Relaxed structures: KO3Br

In KO3Br, every K atom was replaced by Li or Cs. Each began in the structure of KO3Br, and the atoms and the lattice relaxed within its symmetry.

KO3Br (R3m), relaxed in LAK (VASP):
{"group": "R3m", "cell": {"a": 5.913, "c": 8.243}, "sites": [["Br", "3a", 0, 0, 0.4937], ["K", "3a", 0, 0, 0.9866], ["O", "9b", 0.1845, 0.369, 0.2449]]}

KO3Br (R3m), relaxed in PBE (CP2K):
{"group": "R3m", "cell": {"a": 6.062, "c": 8.928}, "sites": [["Br", "3a", 0, 0, 0.497], ["K", "3a", 0, 0, 0.9983], ["O", "9b", 0.1834, 0.3667, 0.2399]]}

LiO3Br (R3m), unstable to distortion according to a learned potential, relaxed in LAK (VASP):
{"group": "R3m", "cell": {"a": 5.567, "c": 8.936}, "sites": [["Br", "3a", 0, 0, 0.4672], ["Li", "3a", 0, 0, 0.1104], ["O", "9b", 0.1764, 0.3528, 0.2125]]}

LiO3Br (R3m), unstable to distortion according to a learned potential, relaxed in PBE (CP2K):
{"group": "R3m", "cell": {"a": 5.681, "c": 9.311}, "sites": [["Br", "3a", 0, 0, 0.4711], ["Li", "3a", 0, 0, 0.1051], ["O", "9b", 0.1747, 0.3494, 0.2129]]}

CsO3Br (R3m), relaxed in LAK (VASP):
{"group": "R3m", "cell": {"a": 6.487, "c": 8.132}, "sites": [["Br", "3a", 0, 0, 0.4979], ["Cs", "3a", 0, 0, 0.9684], ["O", "9b", 0.1975, 0.395, 0.2496]]}

CsO3Br (R3m), relaxed in PBE (CP2K):
{"group": "R3m", "cell": {"a": 6.673, "c": 8.817}, "sites": [["Br", "3a", 0, 0, 0.5031], ["Cs", "3a", 0, 0, 0.9727], ["O", "9b", 0.197, 0.394, 0.2464]]}
